Al3Ga3S6Te2Se (Cm)

Al3Ga3S6Te2Se was built from InGaS2Se (Cm; itself made from Ga2S3 by substitution) by replacing In by Al, then replacing 66.7% of the Se by Te in an ordered pattern.

We optimised the atoms and lattice with plane-wave HSE06 in VASP, keeping the symmetry. For comparison we relaxed it with r2SCAN (VASP) and the machine-learned potential PET-OMat-S.

Computing times, on virtual CPUs of a shared Intel Xeon server
Method | k-points | One run
HSE06 (VASP) | 3×2×2 | 6.2 min on 16 CPUs
r2SCAN (VASP) | 6×4×4 | 4.3 min on 6 CPUs
PET-OMat-S | n/a | under 1 s on 1 CPU
One run is the wall time to compute the 15-atom cell from scratch, at fixed geometry with those k-points, plus any analysis of its bands, orbitals and charges, which differs between methods. Semilocal runs correct the energies, forces and stresses of HSE06 (VASP) for a coarse k-mesh, and a single run's time leaves them out.

Spin-orbit coupling is left out of the properties listed below, though the crystal holds Te. The formation energy's elemental references include the S8 molecule. The HSE06 k-mesh is coarse, which can put its gap about 0.05 eV off.

The crystal is monoclinic (Cm). Its primitive cell in extended XYZ format, in Å:
15
Lattice="-2.3714 0 4.9209 4.2191 -5.6115 5.0434 4.2191 5.6115 5.0434" pbc="T T T"
S 0.453 0 7.744
S 4.781 1.878 12.837
S 4.781 -1.878 12.837
S 0.097 1.876 4.584
S 0.097 -1.876 4.584
S 4.418 0 9.678
Ga 2.412 1.86 4.177
Ga 2.412 -1.86 4.177
Ga 6.732 0 9.239
Se -0.558 0 1.174
Te 3.577 1.899 6.408
Te 3.577 -1.899 6.408
Al -0.641 0 5.717
Al 3.682 1.866 10.82
Al 3.682 -1.866 10.82

Method | Band gap (eV) | Formation energy (eV/atom) | Volume per atom (Å³) | Bulk modulus (GPa)
HSE06 | 1.16 | −0.810 | 24.48 | n/a
r2SCAN | 0.64 | −0.849 | 24.34 | n/a
PET-OMat-S | n/a | −0.706 | 25.03 | 30

In HSE06 the gap is indirect; the valence edge is mainly Te p and Se p. PBEsol in the program GPAW disagrees on the band gap, giving 0.19 eV. BEEF-vdW typically makes a semiconductor's gap 0.9 eV too narrow. BEEF-vdW in the program VASP disagrees on the band gap, giving 0.24 eV.

At 0 K, PET-OMat-S finds no imaginary vibration in a supercell of 30 atoms.